Relaxed structures: WMo3S8

One point defect at a time was put into WMo3S8: S vacancy (site 1 of 4); W interstitial. The perfect cell has 24 atoms. Its lattice was held, and the atoms relaxed.

A neutral W interstitial in WMo3S8 (Pmm2), 24-atom cell, relaxed in PBE+D3(BJ) (GPAW):
25
Lattice="6.3001 0 0 -3.15 0 -5.456 0 12.0802 0" pbc="T T T"
S -0.88 1.637 -5.024
S 2.358 1.637 -5.024
S -0.825 10.574 -4.991
S 2.303 10.574 -4.991
Mo 0.739 0.061 -4.084
W 0.739 3.078 -4.088
W 0.739 6.139 -4.097
W 3.889 6.158 -4.146
Mo 3.889 0.032 -4.033
S -0.875 4.563 -3.16
S 2.354 4.563 -3.16
S -0.828 7.705 -3.186
S 2.307 7.705 -3.186
S 3.889 1.635 -2.268
S 3.889 10.513 -2.267
S 0.739 10.573 -2.282
S 0.739 1.646 -2.21
Mo 2.358 0.032 -1.387
Mo 5.421 0.032 -1.387
Mo 2.273 6.155 -1.333
Mo 5.505 6.155 -1.333
S 0.739 4.548 -0.453
S 3.889 4.543 -0.499
S 0.739 7.766 -0.456
S 3.889 7.708 -0.444
